Relaxed structures: TiTaGe2Si2

Films of TiTaGe2Si2 with (100) faces were cut to different thicknesses. Each has the bulk's composition, and bare surfaces. Indices refer to the conventional cell of the ordered crystal (C2). The in-plane lattice was held at the bulk's, and all atoms relaxed.

TiTaGe2Si2 (C2), relaxed in r2SCAN (VASP):
{"group": "C2", "cell": {"a": 4.898, "b": 8.492, "c": 4.981, "beta": 119.24}, "sites": [["Ge", "2a", 0, 0.1614, 0], ["Ge", "2b", 0, 0.905, 0.5], ["Si", "2a", 0, 0.8377, 0], ["Si", "2b", 0, 0.5938, 0.5], ["Ta", "2a", 0, 0.5014, 0], ["Ti", "2b", 0, 0.2508, 0.5]]}

TiTaGe2Si2 (C2), relaxed in PBEsol (Quantum ESPRESSO):
{"group": "C2", "cell": {"a": 4.874, "b": 8.404, "c": 4.97, "beta": 119.17}, "sites": [["Ge", "2a", 0, 0.1629, 0], ["Ge", "2b", 0, 0.9071, 0.5], ["Si", "2a", 0, 0.8361, 0], ["Si", "2b", 0, 0.5916, 0.5], ["Ta", "2a", 0, 0.5014, 0], ["Ti", "2b", 0, 0.2509, 0.5]]}

The (100) surface of TiTaGe2Si2 (C2), 4.3 Å film, relaxed in r2SCAN (VASP):
12
Lattice="4.9814 0 0 0 8.4914 0 0 0 15.1293" pbc="T T F"
Ge 0.517 4.672 6.009
Ge 3.806 2.548 6.288
Si 3.338 6.142 6.321
Ti 1.329 1.998 6.788
Si 1.425 7.938 6.758
Ta 3.941 0.054 7.183
Ta 2.445 4.3 7.946
Ti 0.075 6.244 8.342
Si 4.961 3.692 8.371
Si 3.047 1.896 8.808
Ge 2.579 6.793 8.841
Ge 0.887 0.426 9.12

The (100) surface of TiTaGe2Si2 (C2), 4.3 Å film, relaxed in PBEsol (Quantum ESPRESSO):
12
Lattice="4.9703 0 0 0 8.4041 0 0 0 15.1293" pbc="T T F"
Ge 0.588 4.66 6.022
Ge 3.804 2.539 6.293
Si 3.37 6.046 6.314
Ti 1.323 1.981 6.769
Si 1.416 7.839 6.756
Ta 3.926 0.046 7.166
Ta 2.446 4.248 7.963
Si 4.956 3.637 8.373
Ti 0.077 6.183 8.36
Si 3.001 1.844 8.816
Ge 2.568 6.741 8.836
Ge 0.813 0.458 9.107

The (100) surface of TiTaGe2Si2 (C2), 6.4 Å film, relaxed in r2SCAN (VASP):
18
Lattice="4.9814 0 0 0 8.4914 0 0 0 17.2586" pbc="T T F"
Ge 3.799 2.732 6.366
Ge 1.05 4.795 6.429
Si 1.252 7.915 6.368
Ta 3.764 0.008 6.592
Ti 1.333 2.057 6.558
Si 3.503 5.855 6.576
Ge 0.106 0.746 8.629
Si 2.596 1.405 8.629
Si 0.106 3.455 8.629
Ta 2.596 4.239 8.629
Ti 0.106 6.324 8.629
Ge 2.596 7.162 8.629
Ta 1.429 0.008 10.666
Ti 3.86 2.057 10.701
Si 1.69 5.855 10.682
Ge 4.143 4.795 10.829
Ge 1.394 2.732 10.893
Si 3.941 7.915 10.89

The (100) surface of TiTaGe2Si2 (C2), 6.4 Å film, relaxed in PBEsol (Quantum ESPRESSO):
18
Lattice="4.9703 0 0 0 8.4041 0 0 0 17.2586" pbc="T T F"
Ge 3.783 2.738 6.388
Ge 1.078 4.758 6.421
Si 1.244 7.79 6.396
Ta 3.75 0.019 6.597
Ti 1.324 2.023 6.562
Si 3.543 5.779 6.56
Ge 0.106 0.732 8.629
Si 2.591 1.41 8.629
Si 0.106 3.443 8.629
Ta 2.591 4.207 8.629
Ti 0.106 6.263 8.629
Ge 2.591 7.068 8.629
Ta 1.431 0.019 10.661
Ti 3.857 2.023 10.697
Si 1.638 5.779 10.698
Ge 4.103 4.758 10.838
Ge 1.398 2.738 10.87
Si 3.938 7.79 10.863

The (100) surface of TiTaGe2Si2 (C2), 8.5 Å film, relaxed in r2SCAN (VASP):
24
Lattice="4.9814 0 0 0 8.4914 0 0 0 19.3878" pbc="T T F"
Ge 1.021 4.804 6.227
Ge 3.84 2.678 6.373
Si 3.483 5.893 6.427
Si 1.329 7.93 6.483
Ti 1.369 2.043 6.636
Ta 3.835 0.011 6.699
Ta 2.599 4.242 8.423
Si 0.105 3.484 8.491
Ti 0.117 6.339 8.482
Ge 2.59 7.121 8.636
Ge 0.256 0.753 8.741
Si 2.749 1.404 8.692
Ge 3.744 4.999 10.647
Si 1.252 5.65 10.696
Ge 1.411 2.876 10.752
Ti 3.883 2.093 10.905
Si 3.895 7.73 10.897
Ta 1.401 8.487 10.964
Ta 0.165 4.257 12.689
Ti 2.631 6.289 12.752
Si 2.672 3.684 12.905
Si 0.517 1.647 12.961
Ge 0.16 6.924 13.014
Ge 2.98 0.558 13.161

The (100) surface of TiTaGe2Si2 (C2), 8.5 Å film, relaxed in PBEsol (Quantum ESPRESSO):
24
Lattice="4.9703 0 0 0 8.4041 0 0 0 19.3878" pbc="T T F"
Ge 1.023 4.774 6.263
Ge 3.816 2.678 6.382
Si 3.504 5.817 6.454
Si 1.31 7.814 6.487
Ti 1.352 2.013 6.639
Ta 3.811 0.018 6.697
Ta 2.586 4.2 8.443
Si 0.099 3.453 8.511
Ti 0.114 6.274 8.508
Ge 2.582 7.045 8.647
Ge 0.24 0.735 8.735
Si 2.726 1.402 8.688
Ge 1.41 2.843 10.741
Ge 3.752 4.937 10.653
Si 1.265 5.604 10.7
Ti 3.878 2.072 10.88
Si 3.893 7.655 10.877
Ta 1.405 8.402 10.945
Ta 0.18 4.22 12.691
Ti 2.64 6.215 12.749
Si 0.488 1.615 12.933
Si 2.681 3.612 12.901
Ge 0.176 6.88 13.006
Ge 2.968 0.572 13.124
